Computed properties of CoPd2Ni9 (P4/mmm)

The starting structure is a calculated one from the Alexandria database (agm005864712).

PBEsol: plane-wave DFT (VASP), gave the structure
MACE-MPA-0: machine-learned potential, relaxed for itself
r2SCAN: meta-GGA DFT (VASP), at the PBEsol geometry
MS-B86bl: meta-GGA DFT (VASP), at the PBEsol geometry

Computing times, on virtual CPUs of a shared Intel Xeon server
Method | k-points | One run
PBEsol (VASP) | 9×9×3 | not given
r2SCAN (VASP) | 9×9×3 | not given
MS-B86bl (VASP) | 9×9×3 | not given
MACE-MPA-0 | n/a | under 1 s on 1 CPU
PBEsol+DMFT (w2dynamics) | 10×10×4 | 21 min on 16 CPUs
One run is the wall time to compute the 12-atom cell from scratch, at fixed geometry with those k-points, plus any analysis of its bands, orbitals and charges, which differs between methods. DMFT's k-points and times are for primitive cells, which can have fewer atoms, and one run covers its bands and all the iterations of its loop.

MS-B86bl is a meta-GGA “made simple”, meant for molecules on metals. The density of states is a broadened average over interpolated bands, and can be 20% or more from the value at the Fermi level itself. Bulk CoPd2Ni9 was computed with parallel spins. At its relaxed geometry under PBEsol, one antiparallel start ends about 85 meV per magnetic atom higher, and no other order was tried.

The crystal is tetragonal (P4/mmm). Its primitive cell in fractional coordinates:
a, b, c = 3.55, 3.55, 10.608 Å; α, β, γ = 90°, 90°, 90°
Co 0 0 0
Ni 0.5 0.5 0
Ni 0 0.5 0.5
Ni 0.5 0 0.5
Ni 0.5 0.5 0.3282
Ni 0.5 0.5 0.6718
Ni 0 0.5 0.1569
Ni 0 0.5 0.8431
Ni 0.5 0 0.1569
Ni 0.5 0 0.8431
Pd 0 0 0.3299
Pd 0 0 0.6701

Property | Method and value
Formation energy (eV/atom) | PBEsol gives 0.022, MACE-MPA-0 gives 0.023
Spin moment per atom (μB) | PBEsol gives 0.68, r2SCAN gives 0.76, MS-B86bl gives 0.74
Volume per atom (Å³) | PBEsol gives 11.14, MACE-MPA-0 gives 11.75
Bulk modulus (GPa) | MACE-MPA-0 gives 203
Density of states within 0.4 eV of E_F (states/eV per atom) | PBEsol gives 1.42, r2SCAN gives 1.12, MS-B86bl gives 1.09

It has no band gap in PBEsol, and the states at the Fermi level are mainly Ni d. Dynamical mean-field theory (PBEsol+DMFT in w2dynamics; U = 7.3 eV and J = 0.88 eV on Co d; U = 8.5 eV and J = 0.93 eV on Ni d; U = 5.1 eV and J = 0.7 eV on Pd d) describes the paramagnet at 600 K. Such results depend on U and J. The paramagnet is a metal whose quasiparticles are damped, so its mass enhancement is rough. It has a mass enhancement of 2.7 and unscreened d moments of up to 1.5 μB.

At 0 K, MACE-MPA-0 finds no imaginary vibration in a supercell of 48 atoms. In PBEsol it is unstable against its elements.